Relaxed structures: Pb5SnS2Te4

In Pb5SnS2Te4, one Pb atom in 10 (site 3 of 5) was replaced by Na, Sb or Bi. All runs used one cell of 24 atoms, in which the atoms and the lattice relaxed.

Na substituting for Pb (site 3 of 5) in Pb5SnS2Te4 (Pm), 1 in 10, relaxed in r2SCAN:
24
Lattice="-7.7286 4.4165 0.0171 7.7286 4.4165 -0.0171 0.0244 4.4165 -11.0506" pbc="T T T"
Te -3.815 6.616 -10.997
Te 3.913 6.633 -11.014
S 0.014 8.833 -11.024
Pb -2.306 8.833 -9.152
Sn 1.094 6.659 -9.122
Pb 5.377 8.833 -9.097
Sn 1.094 11.007 -9.122
S -1.054 6.631 -7.594
Te -5.186 8.833 -7.555
S -1.054 11.035 -7.594
Te 2.538 8.833 -7.546
Na -0.18 8.833 -5.833
Pb -0.075 4.416 -5.617
Pb -3.874 6.639 -5.421
Pb 3.854 6.61 -5.438
Te 1.265 6.663 -3.851
Te -6.463 6.587 -3.834
Te -2.578 4.416 -3.608
Te -2.524 8.833 -3.631
Pb 2.508 4.416 -1.886
Pb -5.322 4.416 -1.629
Pb -1.176 2.212 -1.529
Pb -1.176 6.621 -1.529
S 7.714 4.416 -0.019

Na substituting for Pb (site 3 of 5) in Pb5SnS2Te4 (Pm), 1 in 10, relaxed in PBEsol:
24
Lattice="-7.5907 4.3565 -0.014 7.5907 4.3565 0.014 -0.0199 4.3565 -10.8235" pbc="T T T"
S 0 4.357 -10.733
Te -3.833 6.532 -10.741
Te 3.757 6.538 -10.728
S 0.027 8.713 -10.748
Sn 1.023 6.562 -9.01
Pb -2.319 8.713 -8.965
Sn 1.023 10.864 -9.01
Pb 5.217 8.713 -8.886
S -1.152 6.516 -7.351
Te -5.108 8.713 -7.394
S -1.152 10.91 -7.351
Te 2.45 8.713 -7.327
Na -0.222 8.713 -5.705
Pb -0.116 4.357 -5.544
Pb -3.731 6.547 -5.446
Pb 3.859 6.523 -5.432
Te -6.34 6.49 -3.782
Te 1.251 6.58 -3.768
Te -2.535 4.357 -3.481
Te -2.465 8.713 -3.515
Pb 2.436 4.357 -1.85
Pb -5.227 4.357 -1.676
Pb -1.151 2.174 -1.556
Pb -1.151 6.539 -1.556

Na substituting for Pb (site 3 of 5) in Pb5SnS2Te4 (Pm), 1 in 10, relaxed in r2SCAN+rVV10:
24
Lattice="-7.6553 4.3971 0.0045 7.6553 4.3971 -0.0045 0.0066 4.3971 -10.9043" pbc="T T T"
S 0.011 4.397 -10.847
Te -3.817 6.588 -10.835
Te 3.839 6.603 -10.84
S 0.034 8.794 -10.843
Sn 1.055 6.631 -9.04
Pb -2.32 8.794 -9.026
Pb 5.291 8.794 -8.965
Sn 1.055 10.957 -9.04
S -1.089 6.601 -7.451
S -1.089 10.987 -7.451
Te -5.146 8.794 -7.449
Te 2.486 8.794 -7.413
Na -0.195 8.794 -5.746
Pb -0.096 4.397 -5.573
Pb -3.796 6.608 -5.418
Pb 3.859 6.583 -5.423
Te -6.393 6.554 -3.803
Te 1.262 6.637 -3.807
Te -2.482 8.794 -3.562
Te -2.551 4.397 -3.523
Pb 2.461 4.397 -1.861
Pb -5.268 4.397 -1.656
Pb -1.167 2.192 -1.538
Pb -1.167 6.602 -1.538

Sb substituting for Pb (site 3 of 5) in Pb5SnS2Te4 (Pm), 1 in 10, relaxed in r2SCAN:
24
Lattice="-7.6677 4.4974 0.0212 7.6677 4.4974 -0.0212 0.029 4.4974 -11.0803" pbc="T T T"
Te 3.849 6.738 -11.075
Te -3.819 6.754 -11.053
Sn 1.072 6.726 -9.153
Sn 1.072 11.263 -9.153
Pb -2.287 8.995 -9.055
Pb 5.349 8.995 -9.129
S -1.156 6.704 -7.601
Te -5.135 8.995 -7.59
Te 2.453 8.995 -7.559
S -1.156 11.285 -7.601
Pb -0.137 4.497 -5.712
Pb -3.68 6.717 -5.57
Pb 3.988 6.775 -5.591
Sb 0.015 8.995 -5.445
Te -6.393 6.709 -3.96
Te 1.275 6.783 -3.982
Te -2.452 8.995 -3.726
Te -2.569 4.497 -3.636
Pb -5.273 4.497 -1.624
Pb 2.368 4.497 -1.56
Pb -1.145 2.249 -1.538
Pb -1.145 6.745 -1.538
S -0.019 4.497 -0.056
S 7.606 4.497 -0.035

Sb substituting for Pb (site 3 of 5) in Pb5SnS2Te4 (Pm), 1 in 10, relaxed in PBEsol:
24
Lattice="-7.5854 4.4381 0.0263 7.5854 4.4381 -0.0263 0.0371 4.4381 -10.6928" pbc="T T T"
S 0.071 8.876 -10.675
S 0.011 4.438 -10.591
Te 3.79 6.717 -10.58
Te 3.79 11.035 -10.58
Sn 1.079 6.656 -8.975
Sn 1.079 11.096 -8.975
Pb -2.267 8.876 -8.829
Pb 5.345 8.876 -8.81
Te -5.082 8.876 -7.288
Te 2.423 8.876 -7.264
S -1.151 6.784 -7.128
S -1.151 10.968 -7.128
Pb -0.107 4.438 -5.516
Pb 3.947 6.655 -5.467
Sb -0.057 8.876 -5.508
Pb -3.638 6.659 -5.44
Te 1.231 6.727 -3.775
Te -6.355 6.588 -3.749
Te -2.452 8.876 -3.515
Te -2.54 4.438 -3.411
Pb 2.395 4.438 -1.707
Pb -1.129 2.227 -1.564
Pb -5.169 4.438 -1.633
Pb -1.129 6.649 -1.564

Sb substituting for Pb (site 3 of 5) in Pb5SnS2Te4 (Pm), 1 in 10, relaxed in r2SCAN+rVV10:
24
Lattice="-7.6356 4.475 0.0189 7.6356 4.475 -0.0189 0.0262 4.475 -10.83" pbc="T T T"
Te 3.81 6.737 -10.768
S 7.608 8.95 -10.785
Te 3.81 11.163 -10.768
Sn 1.066 6.695 -9.021
Sn 1.066 11.205 -9.021
Pb -2.272 8.95 -8.886
Pb 5.354 8.95 -8.912
Te -5.122 8.95 -7.402
Te 2.423 8.95 -7.371
S -1.167 6.735 -7.333
S -1.167 11.165 -7.333
Pb -0.123 4.475 -5.586
Pb -3.653 6.7 -5.49
Pb 3.982 6.725 -5.509
Sb 0.003 8.95 -5.447
Te 1.25 6.776 -3.863
Te -6.386 6.649 -3.845
Te -2.469 8.95 -3.602
Te -2.566 4.475 -3.494
Pb -5.223 4.475 -1.623
Pb 2.397 4.475 -1.619
Pb -1.144 2.244 -1.546
Pb -1.144 6.706 -1.546
S 0.006 4.475 -0.019

Bi substituting for Pb (site 3 of 5) in Pb5SnS2Te4 (Pm), 1 in 10, relaxed in r2SCAN:
24
Lattice="-7.7047 4.5074 0.0237 7.7047 4.5074 -0.0237 0.0333 4.5074 -10.9694" pbc="T T T"
S 7.679 9.015 -10.981
Te 3.873 6.791 -10.918
Te 3.873 11.239 -10.918
Sn 1.091 6.753 -9.098
Pb 5.438 9.015 -9.069
Sn 1.091 11.277 -9.098
Pb -2.316 9.015 -9.012
Te -5.172 9.015 -7.503
Te 2.489 9.015 -7.513
S -1.141 6.82 -7.444
S -1.141 11.209 -7.444
Pb -0.104 4.507 -5.626
Bi -0.04 9.015 -5.571
Pb -3.726 6.746 -5.507
Pb 3.978 6.776 -5.531
Te -6.428 6.728 -3.869
Te 1.277 6.794 -3.893
Te -2.513 9.015 -3.667
Te -2.587 4.507 -3.571
Pb -5.25 4.507 -1.63
Pb 2.381 4.507 -1.598
Pb -1.154 2.253 -1.546
Pb -1.154 6.762 -1.546
S -0.013 4.507 -0.05

Bi substituting for Pb (site 3 of 5) in Pb5SnS2Te4 (Pm), 1 in 10, relaxed in PBEsol:
24
Lattice="-7.6015 4.4427 0.027 7.6015 4.4427 -0.027 0.0382 4.4427 -10.7348" pbc="T T T"
S 0.065 8.885 -10.7
S 0.031 4.443 -10.642
Te 3.805 6.701 -10.627
Te 3.805 11.07 -10.627
Sn 1.081 6.654 -9.014
Sn 1.081 11.117 -9.014
Pb -2.28 8.885 -8.855
Pb 5.355 8.885 -8.879
Te -5.088 8.885 -7.311
Te 2.474 8.885 -7.323
S -1.167 6.745 -7.188
S -1.167 11.026 -7.188
Pb -0.106 4.443 -5.536
Pb -3.655 6.659 -5.466
Pb 3.947 6.669 -5.493
Bi -0.067 8.885 -5.514
Te 1.26 6.694 -3.763
Te -6.342 6.634 -3.736
Te 5.115 4.443 -3.529
Te -2.536 4.443 -3.431
Pb -5.178 4.443 -1.652
Pb 2.381 4.443 -1.653
Pb -1.14 2.228 -1.572
Pb -1.14 6.658 -1.572

Bi substituting for Pb (site 3 of 5) in Pb5SnS2Te4 (Pm), 1 in 10, relaxed in r2SCAN+rVV10:
24
Lattice="-7.6512 4.4867 0.0306 7.6512 4.4867 -0.0306 0.0434 4.4867 -10.812" pbc="T T T"
S 0.007 4.487 -10.737
Te 3.843 6.767 -10.732
Te 3.843 11.179 -10.732
Sn 1.1 6.717 -9.036
Sn 1.1 11.23 -9.036
Pb -2.286 8.973 -8.91
Pb 5.4 8.973 -8.943
Te -5.126 8.973 -7.367
Te 2.477 8.973 -7.382
S -1.152 6.81 -7.276
S -1.152 11.136 -7.276
Pb -0.103 4.487 -5.57
Pb -3.678 6.722 -5.469
Pb 3.973 6.738 -5.5
Bi -0.054 8.973 -5.538
Te -6.383 6.699 -3.779
Te 1.268 6.761 -3.81
Te -2.506 8.973 -3.556
Te -2.56 4.487 -3.47
Pb -1.141 2.249 -1.558
Pb -5.21 4.487 -1.642
Pb 2.389 4.487 -1.644
Pb -1.141 6.724 -1.558
S 0.006 4.487 -0.002
